Relaxed structures: MoSTe

In MoSTe, one Mo atom in 8 was replaced by Sb or W. All runs used one cell of 24 atoms, in which the atoms and the lattice relaxed.

Sb substituting for Mo in MoSTe (P63mc), 1 in 8, relaxed in PBE+D3(BJ) (GPAW):
{"group": "P3m1", "cell": {"a": 6.71, "c": 12.865}, "sites": [["Mo", "1c", "2/3", "1/3", 0.7388], ["Mo", "3d", 0.001, 0.5005, 0.2408], ["Mo", "3d", 0.1668, 0.3337, 0.7402], ["S", "1a", 0, 0, 0.6274], ["S", "1c", "2/3", "1/3", 0.1317], ["S", "3d", 0.0004, 0.5002, 0.6263], ["S", "3d", 0.1861, 0.3723, 0.1147], ["Sb", "1a", 0, 0, 0.2084], ["Te", "1a", 0, 0, 0.8879], ["Te", "1c", "2/3", "1/3", 0.3878], ["Te", "3d", 0.1739, 0.3478, 0.3965], ["Te", "3d", 0.501, 0.002, 0.8875]]}

W substituting for Mo in MoSTe (P63mc), 1 in 8, relaxed in PBE+D3(BJ) (GPAW):
{"group": "P3m1", "cell": {"a": 6.628, "c": 12.75}, "sites": [["Mo", "1c", "2/3", "1/3", 0.7383], ["Mo", "3d", 0.1667, 0.3334, 0.7383], ["Mo", "3d", 0.5006, 0.0012, 0.2389], ["S", "1a", 0, 0, 0.6226], ["S", "1c", "2/3", "1/3", 0.1228], ["S", "3d", 0.1665, 0.333, 0.1227], ["S", "3d", 0.5, 0, 0.6226], ["Te", "1a", 0, 0, 0.8886], ["Te", "1c", "2/3", "1/3", 0.3896], ["Te", "3d", 0.167, 0.3339, 0.389], ["Te", "3d", 0.5, 0, 0.8886], ["W", "1a", 0, 0, 0.2376]]}
